Relaxed structures: Si3N4

Shear strain was applied to Si3N4 between [1-100] and [11-20]. The strain is the decrease of the right angle between them, in hundredths of a radian. Only the atoms relaxed in the strained cells.

Si3N4 (P63/m), +1.5% shear strain between [1-100] and [11-20], relaxed in PBE (VASP):
{"group": "P2_1/m", "cell": {"a": 7.611, "b": 2.926, "c": 7.661, "beta": 119.35}, "sites": [["N", "2e", 0.0299, 0.75, 0.7021], ["N", "2e", 0.3015, 0.75, 0.3328], ["N", "2e", 0.3292, 0.25, 0.0313], ["N", "2e", 0.3332, 0.25, 0.6679], ["Si", "2e", 0.1741, 0.25, 0.7709], ["Si", "2e", 0.2328, 0.25, 0.4085], ["Si", "2e", 0.4065, 0.75, 0.1752]]}

Si3N4 (P63/m), +3% shear strain between [1-100] and [11-20], relaxed in PBE (VASP):
{"group": "P2_1/m", "cell": {"a": 7.561, "b": 2.926, "c": 7.661, "beta": 118.71}, "sites": [["N", "2e", 0.0289, 0.75, 0.7034], ["N", "2e", 0.3038, 0.75, 0.3357], ["N", "2e", 0.3284, 0.25, 0.0318], ["N", "2e", 0.3331, 0.25, 0.6691], ["Si", "2e", 0.1731, 0.25, 0.7729], ["Si", "2e", 0.2344, 0.25, 0.4109], ["Si", "2e", 0.4068, 0.75, 0.1754]]}

Si3N4 (P63/m), +4.5% shear strain between [1-100] and [11-20], relaxed in PBE (VASP):
{"group": "P2_1/m", "cell": {"a": 7.512, "b": 2.926, "c": 7.662, "beta": 118.05}, "sites": [["N", "2e", 0.0279, 0.75, 0.7048], ["N", "2e", 0.3061, 0.75, 0.3385], ["N", "2e", 0.3276, 0.25, 0.0324], ["N", "2e", 0.3329, 0.25, 0.6703], ["Si", "2e", 0.1721, 0.25, 0.7749], ["Si", "2e", 0.236, 0.25, 0.4133], ["Si", "2e", 0.4071, 0.75, 0.1756]]}
